Relaxed structures: TiSiN2O

In TiSiN2O, every Ti atom was replaced by Ge, Zr or Hf. Each began in the structure of TiSiN2O, and the atoms and the lattice relaxed within its symmetry.

ZrSiN2O (Cc), held on the lattice of TiSiN2O, relaxed in PBE (VASP):
{"group": "Cc", "cell": {"a": 9.606, "b": 5.847, "c": 5.127, "beta": 90.07}, "sites": [["N", "4a", 0.2117, 0.0437, 0.5399], ["N", "4a", 0.2854, 0.3822, 0.1775], ["O", "4a", 0.0139, 0.2707, 0.2327], ["Si", "4a", 0.1711, 0.1699, 0.2545], ["Zr", "4a", 0.3178, 0.2882, 0.7881]]}
